Relaxed structures: DyVO4

Films of DyVO4 with (110) faces were cut to different thicknesses. Each has the bulk's composition, and bare surfaces. The in-plane lattice was held at the bulk's, and all atoms relaxed.

The (110) surface of DyVO4 (I41/amd), 5.0 Å film, spin-polarized, relaxed in PBEsol:
12
Lattice="5.9205 0 0 -2.6437 5.2975 0 0 0 17.3781" pbc="T T F"
O 1.282 0.658 6.441
O 1.994 4.639 6.441
V 0 0 7.31
Dy 1.638 2.649 7.581
O -0.326 1.449 8.256
O 3.603 3.848 8.256
O 2.635 1.449 9.122
O 0.642 3.848 9.122
Dy -1.322 2.649 9.797
V 2.96 0 10.068
O 4.243 0.658 10.937
O -0.966 4.639 10.937

The (110) surface of DyVO4 (I41/amd), 5.0 Å film, spin-polarized, relaxed in r2SCAN:
12
Lattice="5.9412 0.0316 0 -2.6246 5.3301 0 0 0 17.3781" pbc="T T F"
O 1.277 0.654 6.431
O 2.04 4.708 6.431
V 0 0 7.305
Dy 1.658 2.681 7.581
O -0.319 1.456 8.254
O 3.636 3.906 8.254
O 2.652 1.472 9.124
O 0.665 3.89 9.124
Dy -1.312 2.665 9.797
V 2.971 0.016 10.073
O 4.247 0.67 10.947
O -0.931 4.692 10.947

The (110) surface of DyVO4 (I41/amd), 7.6 Å film, spin-polarized, relaxed in PBEsol:
18
Lattice="5.9205 0 0 -2.6437 5.2975 0 0 0 19.8956" pbc="T T F"
O 1.287 0.659 6.476
O 1.99 4.638 6.476
V 0 0 7.356
Dy 1.638 2.649 7.542
O -0.308 1.435 8.313
O 3.584 3.863 8.313
O 2.727 1.418 9.031
O 0.549 3.88 9.031
V 2.96 0 9.948
Dy -1.322 2.649 9.948
O 4.333 0.425 10.865
O -1.056 4.873 10.865
O 0.217 2.283 11.583
O 3.06 3.014 11.583
Dy 0 0 12.354
V 1.638 2.649 12.54
O 1.624 1.203 13.42
O 1.653 4.095 13.42
